Relaxed structures: HfZr3O8

Biaxial strain was applied to HfZr3O8 in the (001) plane. Positive strain is tensile. Indices refer to the conventional cell of the ordered crystal (Amm2). On the tetragonal axes of the simpler crystal in which Zr and Hf aren't told apart, (001) is of the type {001}. The atoms and the rest of the lattice relaxed, so that the only stress is the imposed one.

HfZr3O8 (Amm2), -1% biaxial strain in the (001) plane, relaxed in r2SCAN (VASP):
{"group": "Amm2", "cell": {"a": 3.557, "b": 7.112, "c": 10.473}, "sites": [["Hf", "2b", 0.5, 0, 0.4993], ["O", "2a", 0, 0, 0.1503], ["O", "2a", 0, 0, 0.4028], ["O", "2a", 0, 0, 0.6499], ["O", "2a", 0, 0, 0.8999], ["O", "4e", 0.5, 0.2473, 0.3499], ["O", "4e", 0.5, 0.2481, 0.5987], ["Zr", "2b", 0.5, 0, 0.0006], ["Zr", "4d", 0, 0.2495, 0.75]]}

HfZr3O8 (Amm2), -1% biaxial strain in the (001) plane, relaxed in PBEsol (VASP):
{"group": "Amm2", "cell": {"a": 3.544, "b": 7.085, "c": 10.375}, "sites": [["Hf", "2b", 0.5, 0, 0.4994], ["O", "2a", 0, 0, 0.148], ["O", "2a", 0, 0, 0.3999], ["O", "2a", 0, 0, 0.6473], ["O", "2a", 0, 0, 0.8976], ["O", "4e", 0.5, 0.2476, 0.3524], ["O", "4e", 0.5, 0.2485, 0.6013], ["Zr", "2b", 0.5, 0, 0.0005], ["Zr", "4d", 0, 0.2496, 0.75]]}

HfZr3O8 (Amm2), -2% biaxial strain in the (001) plane, relaxed in r2SCAN (VASP):
{"group": "Amm2", "cell": {"a": 3.521, "b": 7.04, "c": 10.526}, "sites": [["Hf", "2b", 0.5, 0, 0.4994], ["O", "2a", 0, 0, 0.1498], ["O", "2a", 0, 0, 0.4023], ["O", "2a", 0, 0, 0.6494], ["O", "2a", 0, 0, 0.8994], ["O", "4e", 0.5, 0.2474, 0.3504], ["O", "4e", 0.5, 0.2482, 0.5991], ["Zr", "2b", 0.5, 0, 0.0005], ["Zr", "4d", 0, 0.2495, 0.75]]}

HfZr3O8 (Amm2), -2% biaxial strain in the (001) plane, relaxed in PBEsol (VASP):
{"group": "Amm2", "cell": {"a": 3.508, "b": 7.014, "c": 10.428}, "sites": [["Hf", "2b", 0.5, 0, 0.4995], ["O", "2a", 0, 0, 0.1475], ["O", "2a", 0, 0, 0.3994], ["O", "2a", 0, 0, 0.6468], ["O", "2a", 0, 0, 0.8971], ["O", "4e", 0.5, 0.2477, 0.3529], ["O", "4e", 0.5, 0.2486, 0.6018], ["Zr", "2b", 0.5, 0, 0.0005], ["Zr", "4d", 0, 0.2496, 0.75]]}

HfZr3O8 (Amm2), -3% biaxial strain in the (001) plane, relaxed in r2SCAN (VASP):
{"group": "Amm2", "cell": {"a": 3.485, "b": 6.968, "c": 10.587}, "sites": [["Hf", "2b", 0.5, 0, 0.4995], ["O", "2a", 0, 0, 0.1495], ["O", "2a", 0, 0, 0.4021], ["O", "2a", 0, 0, 0.649], ["O", "2a", 0, 0, 0.899], ["O", "4e", 0.5, 0.2475, 0.3507], ["O", "4e", 0.5, 0.2483, 0.5994], ["Zr", "2b", 0.5, 0, 0.0004], ["Zr", "4d", 0, 0.2496, 0.75]]}

HfZr3O8 (Amm2), -3% biaxial strain in the (001) plane, other dimensions held, relaxed in r2SCAN (VASP):
{"group": "Amm2", "cell": {"a": 3.485, "b": 6.968, "c": 10.426}, "sites": [["Hf", "2b", 0.5, 0, 0.4995], ["O", "2a", 0, 0, 0.1471], ["O", "2a", 0, 0, 0.3995], ["O", "2a", 0, 0, 0.6464], ["O", "2a", 0, 0, 0.8966], ["O", "4e", 0.5, 0.2476, 0.3533], ["O", "4e", 0.5, 0.2483, 0.602], ["Zr", "2b", 0.5, 0, 0.0004], ["Zr", "4d", 0, 0.2496, 0.75]]}

HfZr3O8 (Amm2), -3% biaxial strain in the (001) plane, other dimensions held, relaxed in PBEsol (VASP):
{"group": "Amm2", "cell": {"a": 3.472, "b": 6.942, "c": 10.331}, "sites": [["Hf", "2b", 0.5, 0, 0.4996], ["O", "2a", 0, 0, 0.1446], ["O", "2a", 0, 0, 0.3964], ["O", "2a", 0, 0, 0.6437], ["O", "2a", 0, 0, 0.8941], ["O", "4e", 0.5, 0.2479, 0.3558], ["O", "4e", 0.5, 0.2486, 0.6047], ["Zr", "2b", 0.5, 0, 0.0004], ["Zr", "4d", 0, 0.2496, 0.75]]}
